La5Ni2Ag2In2 (Pbam)

The starting structure is that of Tb5Ni2In4 (Pbam), with the In on one of its sites replaced by Ag, and Tb replaced by La.

Method
VASP relaxed the atoms and the lattice in PBE, with PBE PAW potentials (Ni_pv, Ag, In_d, La), a 520 eV cutoff, Gaussian smearing of 0.1 eV and 3×2×7 k-points along the computed cell's own vectors. The spins are collinear and spin–orbit coupling is left out, so no moment has an orbital part. An atom's moment is the part within a sphere round it, so the atoms' moments needn't add up to the cell's.

Computing times, on virtual CPUs of a shared Intel Xeon server
Method | k-points | Work | Runs | Total CPU time
PBE (VASP) | 3×2×7 | 1 cell of 22 atoms, relaxed | 5 | 21 h
A total includes any relaxation, mostly from another method's geometry, and further runs for band edges, spin states, other properties or references, whose cells and meshes can differ.

The PBE formation energy is against the pure elements, each relaxed by the same method, and has no fitted corrections. In a test on known compounds, such values lay typically 0.05 eV per atom from measured enthalpies, and over 0.18 in one case of ten. It doesn't show whether the crystal is stable against other compounds.

Structure
The crystal is orthorhombic (Pbam). Its 22-atom cell in extended XYZ format, in Å:
22
Lattice="8.3095 0 0 0 18.3857 0 0 0 3.7461" pbc="T T T"
Ni 4.2 3.569 1.873
Ni 4.109 14.817 1.873
Ni 8.264 12.761 1.873
Ni 0.046 5.624 1.873
Ag 4.562 11.984 1.873
Ag 3.748 6.402 1.873
Ag 7.902 2.791 1.873
Ag 0.407 15.595 1.873
In 5.849 17.115 1.873
In 2.46 1.271 1.873
In 6.615 7.922 1.873
In 1.695 10.464 1.873
La 4.155 9.193 0
La 0 0 0
La 6.19 5.09 0
La 2.119 13.296 0
La 6.274 14.283 0
La 2.036 4.103 0
La 5.208 1.67 0
La 3.101 16.715 0
La 7.256 10.863 0
La 1.054 7.523 0

Spin moments in μB, in the same order of atoms:
PBE: 0.00 0.00 0.00 0.00 0.00 0.00 0.00 0.00 0.00 0.00 0.00 0.00 0.00 0.00 0.00 0.00 0.00 0.00 0.00 0.00 0.00 0.00

Results
Net spin moment of the 22-atom cell: PBE gives 0.00 μB
Formation energy: PBE gives −0.391 eV/atom
Volume: PBE gives 26.01 Å³ per atom

In PBE the state given has no atom with a moment of 0.1 μB or more, and no gap or one of under 0.1 eV. Its spins started with sizes of 1.5 μB on Ni. The crystal was first relaxed from a start with parallel spins, and two other patterns of signs were then tried at that geometry. Both ended with much the same moments as the first. An order that wasn't tried may lie lower. The relaxation kept the symmetry of the atoms and their starting spins. Any distortions of under 0.02 Å were then averaged out.